Crystal record: YV3B4O12 (R32)

The starting structure is that of BiAl3B4O12 (R32), with Al replaced by V, and Bi replaced by Y.

VASP relaxed the atoms and the lattice in PBE+U, with PBE PAW potentials (B, O, V_pv, Y_sv), a 520 eV cutoff, Gaussian smearing of 0.05 eV, U = 3.25 eV on V d and 4×4×4 k-points along the computed cell's own vectors. r2SCAN was run once at that geometry, with no U, from the same starting spins. The spins are collinear and spin–orbit coupling is left out, so no moment has an orbital part. An atom's moment is the part within a sphere round it, so the atoms' moments needn't add up to the cell's. In a test, such moments on V to Ni lay typically 0.2 to 0.4 μB from measured ordered moments. In a test, a search of spin orders like the one below ended with antiparallel spins for three in four known antiferromagnets, and with parallel ones for seven in eight ferromagnets.

Computing times, on virtual CPUs of a shared server
Method | k-points | Work | Runs | Total CPU time
PBE+U (VASP) | 4×4×4 | 1 cell of 20 atoms, relaxed | 5 | 65 min
r2SCAN (VASP) | 4×4×4 | 1 cell of 20 atoms, fixed geometry | 1 | 76 min
A total includes any relaxation, mostly from another method's geometry, and further runs for band edges, spin states, other properties or references, whose cells and meshes can differ.

The PBE+U formation energy is against the pure elements, each relaxed by the same method but with no U on V. It includes the fitted corrections of Wang et al. (2021) that the Materials Project uses: −0.687 eV for each O and −1.700 eV for each V. In a test on known compounds, such values lay typically 0.05 eV per atom from measured enthalpies, and over 0.18 in one case of ten. It doesn't show whether the crystal is stable against other compounds.

The crystal is trigonal (R32). Its 20-atom cell in extended XYZ format, in Å:
20
Lattice="4.8305 2.7889 2.5712 -4.8305 2.7889 2.5712 0 -5.5777 2.5712" pbc="T T T"
B 2.665 -0.962 2.571
B -2.166 -1.827 2.571
B -0.499 2.789 2.571
B 0 0 0
O 1.972 -2.163 2.571
O -2.859 -0.626 2.571
O 0.887 2.789 2.571
O 1.912 0.193 2.476
O -0.789 -1.752 2.476
O 1.912 -0.193 5.237
O -1.123 1.559 2.476
O -0.789 1.752 5.237
O -1.123 -1.559 5.237
O 0.692 -4.379 2.571
O -4.139 1.59 2.571
O 3.447 2.789 2.571
V 2.171 3.76 3.857
V 2.171 -3.76 3.857
V -4.342 0 3.857
Y 0 0 3.857

Spin moments in μB, in the same order of atoms:
PBE+U: 0.00 0.00 0.01 0.00 0.00 0.00 −0.01 −0.01 0.01 −0.01 0.00 0.01 0.00 0.00 0.00 −0.01 1.90 1.90 −1.89 0.01
r2SCAN: 0.00 0.00 0.02 0.01 0.00 0.00 −0.02 −0.01 0.00 −0.01 0.00 0.00 0.00 0.00 0.00 −0.06 1.89 1.89 −1.84 0.01

Net spin moment of the 20-atom cell: PBE+U gives 2.00 μB, r2SCAN gives 2.00 μB
Formation energy: PBE+U gives −2.910 eV/atom
Volume: PBE+U gives 10.39 Å³ per atom

In PBE+U the state given has antiparallel spins that don't cancel, and a gap at the computed k-points. Its spins started with sizes of 3 μB on V. The crystal was first relaxed from a start with parallel spins, and one other pattern of signs was then tried at that geometry. That lay 1 meV per atom of V below the first state, so it was relaxed in its turn and is the one given. The first had parallel spins, with a net moment of 6.00 μB for this cell. So small a difference leaves the true order open. The relaxation kept the symmetry of the atoms and their starting spins. Any distortions of under 0.02 Å were then averaged out.